Relaxed structures: SiC

In SiC, every Si atom was replaced by Ti, Sn or Hf. Each began in the structure of SiC, and the atoms and the lattice relaxed within its symmetry.

TiC (P3m1), unstable to distortion according to a learned potential, relaxed in PBE:
{"group": "P3m1", "cell": {"a": 3.302, "c": 8.712}, "sites": [["C", "1a", 0, 0, 0.0623], ["C", "1a", 0, 0, 0.2271], ["C", "1b", "1/3", "2/3", 0.5482], ["Ti", "1b", "1/3", "2/3", 0.3167], ["Ti", "1c", "2/3", "1/3", 0.6239], ["Ti", "1c", "2/3", "1/3", 0.9718]]}

SnC (P3m1), relaxed in PBE:
{"group": "P3m1", "cell": {"a": 3.586, "c": 9.115}, "sites": [["C", "1a", 0, 0, 0.0541], ["C", "1a", 0, 0, 0.2244], ["C", "1b", "1/3", "2/3", 0.5562], ["Sn", "1b", "1/3", "2/3", 0.3152], ["Sn", "1c", "2/3", "1/3", 0.6411], ["Sn", "1c", "2/3", "1/3", 0.959]]}

HfC (P3m1), unstable to distortion according to a learned potential, relaxed in PBE:
{"group": "P3m1", "cell": {"a": 3.486, "c": 9.337}, "sites": [["C", "1a", 0, 0, 0.0679], ["C", "1a", 0, 0, 0.2257], ["C", "1b", "1/3", "2/3", 0.5442], ["Hf", "1b", "1/3", "2/3", 0.3154], ["Hf", "1c", "2/3", "1/3", 0.6259], ["Hf", "1c", "2/3", "1/3", 0.971]]}
